Relaxed structures: Ti3Ir

The crystal structure of Ti3Ir was changed from Pm-3n to Fm-3m, Immm or P4/mmm. The composition was held, and the atoms and the lattice relaxed within each structure's symmetry.

Ti3Ir (Pm-3n), relaxed in GAM (VASP):
{"group": "Pm-3n", "cell": {"a": 5.014}, "sites": [["Ir", "2a", 0, 0, 0], ["Ti", "6c", 0, 0.5, 0.25]]}

Ti3Ir (Pm-3n), relaxed in r2SCAN+D3(BJ)-ATM (our DFT code):
{"group": "Pm-3n", "cell": {"a": 4.98}, "sites": [["Ir", "2a", 0, 0, 0], ["Ti", "6c", 0, 0.5, 0.25]]}

Ti3Ir (Fm-3m), spin-polarized, not the ground state, relaxed in r2SCAN (our DFT code):
{"group": "Fm-3m", "cell": {"a": 6.308}, "sites": [["Ir", "4b", 0, 0, 0.5], ["Ti", "4a", 0, 0, 0], ["Ti", "8c", 0.25, 0.25, 0.25]]}

Ti3Ir (Fm-3m), spin-polarized, not the ground state, relaxed in PBEsol (our DFT code):
{"group": "Fm-3m", "cell": {"a": 6.214}, "sites": [["Ir", "4b", 0, 0, 0.5], ["Ti", "4a", 0, 0, 0], ["Ti", "8c", 0.25, 0.25, 0.25]]}

Ti3Ir (Fm-3m), spin-polarized, not the ground state, relaxed in r2SCAN+D3(BJ)-ATM (our DFT code):
{"group": "Fm-3m", "cell": {"a": 6.286}, "sites": [["Ir", "4b", 0, 0, 0.5], ["Ti", "4a", 0, 0, 0], ["Ti", "8c", 0.25, 0.25, 0.25]]}

Ti3Ir (Fm-3m), spin-polarized, not the ground state, relaxed in HSE06 (our DFT code):
{"group": "Fm-3m", "cell": {"a": 6.303}, "sites": [["Ir", "4b", 0, 0, 0.5], ["Ti", "4a", 0, 0, 0], ["Ti", "8c", 0.25, 0.25, 0.25]]}

Ti3Ir (Immm), relaxed in PBEsol (our DFT code):
{"group": "Immm", "cell": {"a": 3.044, "b": 4.4, "c": 9.063}, "sites": [["Ir", "2c", 0, 0, 0.5], ["Ti", "2a", 0, 0, 0], ["Ti", "4j", 0, 0.5, 0.2398]]}

Ti3Ir (Immm), relaxed in r2SCAN+D3(BJ)-ATM (our DFT code):
{"group": "Immm", "cell": {"a": 3.065, "b": 4.423, "c": 9.101}, "sites": [["Ir", "2c", 0, 0, 0.5], ["Ti", "2a", 0, 0, 0], ["Ti", "4j", 0, 0.5, 0.2384]]}

Ti3Ir (Immm), relaxed in HSE06 (our DFT code):
{"group": "Immm", "cell": {"a": 3.052, "b": 4.431, "c": 9.151}, "sites": [["Ir", "2c", 0, 0, 0.5], ["Ti", "2a", 0, 0, 0], ["Ti", "4j", 0, 0.5, 0.2371]]}

Ti3Ir (P4/mmm), unstable to distortion according to a learned potential, relaxed in PBEsol (our DFT code):
{"group": "P4/mmm", "cell": {"a": 4.455, "c": 3.034}, "sites": [["Ir", "1c", 0.5, 0.5, 0], ["Ti", "1a", 0, 0, 0], ["Ti", "2e", 0, 0.5, 0.5]]}

Ti3Ir (P4/mmm), unstable to distortion according to a learned potential, relaxed in GAM (VASP):
{"group": "P4/mmm", "cell": {"a": 4.509, "c": 3.072}, "sites": [["Ir", "1c", 0.5, 0.5, 0], ["Ti", "1a", 0, 0, 0], ["Ti", "2e", 0, 0.5, 0.5]]}

Ti3Ir (P4/mmm), unstable to distortion according to a learned potential, relaxed in r2SCAN+D3(BJ)-ATM (our DFT code):
{"group": "P4/mmm", "cell": {"a": 4.472, "c": 3.06}, "sites": [["Ir", "1c", 0.5, 0.5, 0], ["Ti", "1a", 0, 0, 0], ["Ti", "2e", 0, 0.5, 0.5]]}

Ti3Ir (P4/mmm), unstable to distortion according to a learned potential, relaxed in HSE06 (our DFT code):
{"group": "P4/mmm", "cell": {"a": 4.483, "c": 3.057}, "sites": [["Ir", "1c", 0.5, 0.5, 0], ["Ti", "1a", 0, 0, 0], ["Ti", "2e", 0, 0.5, 0.5]]}

Ti3Ir (P4/mmm), unstable to distortion according to a learned potential, relaxed in LDA (SIESTA):
{"group": "P4/mmm", "cell": {"a": 4.421, "c": 3.014}, "sites": [["Ir", "1c", 0.5, 0.5, 0], ["Ti", "1a", 0, 0, 0], ["Ti", "2e", 0, 0.5, 0.5]]}
